Crystal record: Cu2Ga3Sn (Cmmm)

Cu2Ga3Sn was modelled from Cu2In3Sn (Cmmm; itself made from In by substitution) by replacing In by Ga.

The geometry is from r2SCAN (our DFT code, 500 eV cutoff) under symmetry constraints. Values from the hybrid HSE06 (our DFT code), PBEsol (our DFT code) and the machine-learned potential PET-OMAD-S follow a separate relaxation.

Computing times, on virtual CPUs of a shared AMD EPYC server
Method | k-points | One run
r2SCAN (our DFT code) | 9×9×9 | 66 s on 1 CPU
r2SCAN (GPAW) | 9×9×9 | not given
PBEsol (our DFT code) | 9×9×9 | 46 s on 1 CPU
r2SCAN+SOC (our DFT code) | 9×9×9 | 67 s on 2 CPUs
HSE06 (our DFT code) | 7×7×7 | 45 s on 4 CPUs
PET-OMAD-S | n/a | under 1 s on 1 CPU
One run is the wall time to compute the 6-atom cell from scratch, at fixed geometry with those k-points, plus any analysis of its bands, orbitals and charges, which differs between methods.

A machine-learned potential finds that this structure, once disturbed, distorts and gains at least 90 meV per atom. HSE06 tends to make a metal's bands too wide and its moments too large, so a GGA is often nearer to measurement. The density of states is a broadened average over interpolated bands, and can be 20% or more from the value at the Fermi level itself.

The crystal is orthorhombic (Cmmm). Its primitive cell in fractional coordinates:
a, b, c = 6.415, 6.415, 4.004 Å; α, β, γ = 90°, 90°, 142.63°
Cu 0.3153 0.6847 0.5
Cu 0.6847 0.3153 0.5
Ga 0.819 0.181 0
Ga 0.5 0.5 0
Ga 0.181 0.819 0
Sn 0 0 0.5

Property | Method and value
Formation energy (eV/atom) | r2SCAN gives 0.194, HSE06 gives 0.110, PBEsol gives 0.104, PET-OMAD-S gives 0.094
Volume per atom (Å³) | r2SCAN gives 16.67, HSE06 gives 17.17, PBEsol gives 16.41, PET-OMAD-S gives 16.54
Density of states at E_F (states/eV per atom) | r2SCAN gives 0.37, HSE06 gives 0.30, PBEsol gives 0.39
Highest phonon at Γ (cm⁻¹) | PBEsol gives 173, PET-OMAD-S gives 170

It has no band gap in r2SCAN. It has none in HSE06 either.

At 0 K, PBEsol finds it unstable against strain. In r2SCAN it is unstable against its elements.